Magnetic moments of NaCoZr2F11 (C2/m)

The starting structure is Materials Project mp-22091.

Method
VASP relaxed the atoms and the lattice in PBE+U, with PBE PAW potentials (F, Na_pv, Co, Zr_sv), a 520 eV cutoff, Gaussian smearing of 0.05 eV, U = 3.32 eV on Co d and 4×4×3 k-points along the computed cell's own vectors. r2SCAN was run once at that geometry, with no U, from the same starting spins. The spins are collinear and spin–orbit coupling is left out, so no moment has an orbital part. An atom's moment is the part within a sphere round it, so the atoms' moments needn't add up to the cell's. In a test, such moments on V to Ni lay typically 0.2 to 0.4 μB from measured ordered moments.

Computing times, on virtual CPUs of a shared Intel Xeon server
Method | k-points | Work | Runs | Total CPU time
PBE+U (VASP) | 4×4×3 | 1 cell of 15 atoms, relaxed | 2 | 26 min
r2SCAN (VASP) | 4×4×3 | 1 cell of 15 atoms, fixed geometry | 1 | 49 min
A total includes any relaxation, mostly from another method's geometry, and further runs for band edges, spin states, other properties or references, whose cells and meshes can differ.

The PBE+U formation energy is against the pure elements, each relaxed by the same method but with no U on Co. It includes the fitted corrections of Wang et al. (2021) that the Materials Project uses: −0.462 eV for each F and −1.638 eV for each Co. In a test on known compounds, such values lay typically 0.05 eV per atom from measured enthalpies, and over 0.18 in one case of ten. It doesn't show whether the crystal is stable against other compounds.

Structure
The crystal is monoclinic (C2/m). Its 15-atom cell in extended XYZ format, in Å:
15
Lattice="4.6059 -3.396 0.0063 4.6059 3.396 0.0063 -3.455 0 7.0648" pbc="T T T"
F 2.074 2.002 4.87
F 3.682 -2.002 2.207
F 2.095 0 0.798
F 4.606 1.16 0.006
F 5.725 0 2.494
F 4.606 -1.16 0.006
F 3.682 2.002 2.207
F 2.074 -2.002 4.87
F 3.661 0 6.279
F 0.031 0 4.583
F 2.878 0 3.539
Na 0 0 0
Co -1.727 0 3.532
Zr 3.851 0 1.678
Zr 1.906 0 5.399

Spin moments in μB, in the same order of atoms:
PBE+U: 0.02 0.02 0.00 0.00 0.02 0.00 0.02 0.02 0.00 0.02 0.00 0.00 2.82 0.01 0.01
r2SCAN: 0.02 0.02 0.00 0.00 0.03 0.00 0.02 0.02 0.00 0.03 0.00 0.00 2.79 0.01 0.01

Results
Property | Method and value
Net spin moment of the 15-atom cell | PBE+U gives 3.00 μB, r2SCAN gives 3.00 μB
Formation energy | PBE+U gives −3.652 eV/atom
Volume | PBE+U gives 14.74 Å³ per atom

In PBE+U the state given has parallel spins, and a gap at the computed k-points. Its spins started with sizes of 4 μB on Co. The crystal was relaxed from a start with parallel spins. No other order was tried, so the true one is left open. The relaxation kept the symmetry of the atoms and their starting spins. Any distortions of under 0.02 Å were then averaged out.